Orthorhombic Ag3ClF5 from first principles

This crystal was built from AuF2 (C2/m) by replacing Au by Ag, then replacing 16.7% of the F by Cl in an ordered pattern.

Method
Structure relaxed by r2SCAN+D3(BJ) in the program VASP. Relaxed separately: rev-vdW-DF2 (Quantum ESPRESSO).

Computing times, on virtual CPUs of a shared Intel Xeon server
Method | k-points | One run
r2SCAN+D3(BJ) (VASP) | 7×7×7 | not given
r2SCAN+D3(BJ) (GPAW) | 7×7×7 | 4.4 min on 8 CPUs
rev-vdW-DF2 (Quantum ESPRESSO) | 7×7×7 | not given
SCAN+rVV10 (VASP) | 7×7×7 | not given
RPA@r2SCAN (VASP) | n/a | not given
One run is the wall time to compute the 9-atom cell from scratch, at fixed geometry with those k-points, plus any analysis of its bands, orbitals and charges, which differs between methods. The RPA's time for a cell covers about twenty starts of its program, on the primitive cell and several k-meshes, which count as one run.

The density of states is a broadened average over interpolated bands, and can be 20% or more from the value at the Fermi level itself.

Structure
data_Ag3ClF5
_symmetry_space_group_name_H-M 'Imm2'
_symmetry_Int_Tables_number 44
_cell_length_a 4.764
_cell_length_b 10.384
_cell_length_c 5.591
_cell_angle_alpha 90
_cell_angle_beta 90
_cell_angle_gamma 90
loop_
_atom_site_label
_atom_site_fract_x
_atom_site_fract_y
_atom_site_fract_z
Cl1 0.5 0 0.2296
F1 0 0.1744 0.7756
F2 0 0.5 0.2248
F3 0 0.1767 0.24
Ag1 0 0 0.9955
Ag2 0 0.3299 0.0095

Properties
Property | r2SCAN+D3(BJ) | rev-vdW-DF2
Volume per atom (Å³) | 15.37 | 16.38
Density of states within 0.4 eV of E_F (states/eV per atom) | 0.63 | 0.66

It has no band gap in r2SCAN+D3(BJ), and the states at the Fermi level are mainly Ag d and F p.